Relaxed structures: Pb3Zr2TiO9

One point defect at a time was put into Pb3Zr2TiO9: Zr vacancy; Pb vacancy (site 2 of 2). The perfect cell has 30 atoms. Its lattice was held, and the atoms relaxed.

Pb3Zr2TiO9 (Amm2), relaxed in r2SCAN:
{"group": "Amm2", "cell": {"a": 12.082, "b": 5.838, "c": 6.005}, "sites": [["O", "2b", 0.5, 0, 0.5565], ["O", "4c", 0.1555, 0, 0.5602], ["O", "4d", 0, 0.249, 0.3034], ["O", "8f", 0.329, 0.2349, 0.7946], ["Pb", "2b", 0.5, 0, 0.9495], ["Pb", "4c", 0.1578, 0, 0.9527], ["Ti", "2a", 0, 0, 0.486], ["Zr", "4c", 0.3284, 0, 0.509]]}

Pb3Zr2TiO9 (Amm2), relaxed in PBEsol:
{"group": "Amm2", "cell": {"a": 12.032, "b": 5.805, "c": 5.97}, "sites": [["O", "2b", 0.5, 0, 0.5554], ["O", "4c", 0.1556, 0, 0.5589], ["O", "4d", 0, 0.2497, 0.3008], ["O", "8f", 0.329, 0.2343, 0.7944], ["Pb", "2b", 0.5, 0, 0.9523], ["Pb", "4c", 0.1579, 0, 0.9553], ["Ti", "2a", 0, 0, 0.486], ["Zr", "4c", 0.3283, 0, 0.5099]]}

A neutral Zr vacancy in Pb3Zr2TiO9 (Amm2), 30-atom cell, relaxed in r2SCAN:
29
Lattice="0 5.8384 0 0 0 -6.0049 -12.0817 0 0" pbc="T T T"
Ti -12.028 2.919 -5.899
Zr -8.169 2.919 -5.705
O -6.058 2.919 -5.701
O -10.196 2.919 -5.327
O -0.233 1.524 -4.333
O -3.761 1.561 -4.331
O -3.761 4.277 -4.331
O -0.233 4.314 -4.333
O -8.036 2.157 -3.711
O -8.036 3.681 -3.711
Ti -0.1 0 -3.375
Pb -5.777 2.919 -3.23
Pb -2.042 2.919 -3.203
O -10.349 0 -3.057
Zr -3.971 0 -3.018
Pb -10.28 2.919 -3.05
O -5.939 0 -2.807
O -1.802 0 -2.58
O -3.907 1.413 -1.366
O -3.907 4.426 -1.366
O -11.734 1.435 -1.071
O -11.734 4.403 -1.071
Pb -10.095 0 -0.979
O -8.428 1.31 -0.848
O -8.428 4.529 -0.848
Pb -6.38 0 -0.652
Pb -1.963 0 -0.304
Zr -3.942 2.919 -0.037
O -1.822 2.919 -0.032

A neutral Zr vacancy in Pb3Zr2TiO9 (Amm2), 30-atom cell, relaxed in PBEsol:
29
Lattice="0 5.8053 0 0 0 -5.9701 -12.0324 0 0" pbc="T T T"
Ti -11.985 2.903 -5.871
O -6.028 2.903 -5.653
Zr -8.127 2.903 -5.644
O -10.159 2.903 -5.307
O -0.259 1.515 -4.317
O -3.714 1.551 -4.319
O -3.714 4.254 -4.319
O -0.259 4.29 -4.317
O -8.008 2.145 -3.654
O -8.008 3.66 -3.654
Ti -0.107 0 -3.342
Pb -5.741 2.903 -3.191
O -10.302 0 -3.066
Pb -2.034 2.903 -3.128
Zr -3.952 0 -3.009
Pb -10.259 2.903 -3.021
O -5.918 0 -2.826
O -1.806 0 -2.55
O -3.921 1.405 -1.368
O -3.921 4.4 -1.368
O -11.694 1.424 -1.089
O -11.694 4.381 -1.089
Pb -10.037 0 -0.983
O -8.371 1.305 -0.832
O -8.371 4.5 -0.832
Pb -6.324 0 -0.654
Pb -1.948 0 -0.268
O -1.817 2.903 -0.106
Zr -3.926 2.903 -0.031

A neutral Pb vacancy (site 2 of 2) in Pb3Zr2TiO9 (Amm2), 30-atom cell, relaxed in r2SCAN:
{"group": "Pmm2", "cell": {"a": 5.838, "b": 12.082, "c": 6.005}, "sites": [["O", "1b", 0, 0.5, 0.5364], ["O", "1d", 0.5, 0.5, 0.0597], ["O", "2e", 0.2495, 0, 0.8165], ["O", "2e", 0.2507, 0, 0.2886], ["O", "2g", 0, 0.1512, 0.5509], ["O", "2h", 0.5, 0.1555, 0.0693], ["O", "4i", 0.2425, 0.306, 0.7905], ["O", "4i", 0.2706, 0.323, 0.3057], ["Pb", "1d", 0.5, 0.5, 0.4411], ["Pb", "2g", 0, 0.1565, 0.9296], ["Pb", "2h", 0.5, 0.1689, 0.4608], ["Ti", "1a", 0, 0, 0.4645], ["Ti", "1c", 0.5, 0, 0.0112], ["Zr", "2g", 0, 0.3346, 0.519], ["Zr", "2h", 0.5, 0.3296, 0.0111]]}

A neutral Pb vacancy (site 2 of 2) in Pb3Zr2TiO9 (Amm2), 30-atom cell, relaxed in PBEsol:
{"group": "Pmm2", "cell": {"a": 5.805, "b": 12.032, "c": 5.97}, "sites": [["O", "1b", 0, 0.5, 0.5369], ["O", "1d", 0.5, 0.5, 0.0578], ["O", "2e", 0.2493, 0, 0.8116], ["O", "2e", 0.2518, 0, 0.2899], ["O", "2g", 0, 0.1519, 0.5505], ["O", "2h", 0.5, 0.1553, 0.0683], ["O", "4i", 0.243, 0.3064, 0.7893], ["O", "4i", 0.2707, 0.3223, 0.3046], ["Pb", "1d", 0.5, 0.5, 0.4428], ["Pb", "2g", 0, 0.1568, 0.9369], ["Pb", "2h", 0.5, 0.1682, 0.4613], ["Ti", "1a", 0, 0, 0.4696], ["Ti", "1c", 0.5, 0, 0.0068], ["Zr", "2g", 0, 0.334, 0.5208], ["Zr", "2h", 0.5, 0.3299, 0.0108]]}
